Pb6Se4S (C2)

Pb6Se4S was modelled from Pb6S5 (C2/m) by replacing 80% of the S by Se in an ordered pattern.

The geometry is from r2SCAN (500 eV cutoff) under symmetry constraints. Values from the hybrid HSE06 and PBEsol follow a separate relaxation.

Computing times, on virtual CPUs of a shared Intel Xeon server
Method | k-points | One run
r2SCAN | 5×5×5 | 5 min on 1 CPU
PBEsol | 5×5×5 | 4.7 min on 1 CPU
HSE06 | 5×5×5 | 2.7 min on 8 CPUs
One run is the wall time to compute the 11-atom cell from scratch, at fixed geometry with those k-points, plus any analysis of its bands, orbitals and charges, which differs between methods.

The formation energy's elemental references include the S8 molecule.

The crystal is monoclinic (C2). Its primitive cell in POSCAR format:
Pb6Se4S
1.0
3.7387 6.3731 -0.0054
-7.3887 -0.0282 -0.0054
1.23 -2.1381 7.0399
Se S Pb
4 1 6
Direct
0.0016 0.9984 0
0.3247 0.6753 0
0.8382 0.1618 0.5
0.1651 0.8349 0.5
0.6745 0.3255 0
0.2688 0.2635 0.7509
0.7365 0.7312 0.2491
0.8895 0.5716 0.7421
0.0928 0.4202 0.2548
0.4284 0.1105 0.2579
0.5798 0.9072 0.7452

Pb has 1 S at 2.96 to 3.02 and 4 Se at 3.01 to 3.11 Å.

Property | r2SCAN | HSE06 | PBEsol
Formation energy (eV/atom) | −0.514 | −0.434 | −0.398
Volume per atom (Å³) | 30.05 | 30.04 | 28.85
Bulk modulus (GPa) | n/a | n/a | 38
Shear modulus (GPa) | n/a | n/a | 17
Debye temperature from elasticity (K) | n/a | n/a | 153

It has no band gap in r2SCAN. It has none in HSE06 either.

At 0 K, r2SCAN finds it unstable, with imaginary vibration at the zone centre (down to 34i cm⁻¹), though PBEsol finds no imaginary vibration at the zone centre. Its r2SCAN energy of mixing from Pb6S5 and Pb6Se5 in the C2/m structure is +5 meV/atom.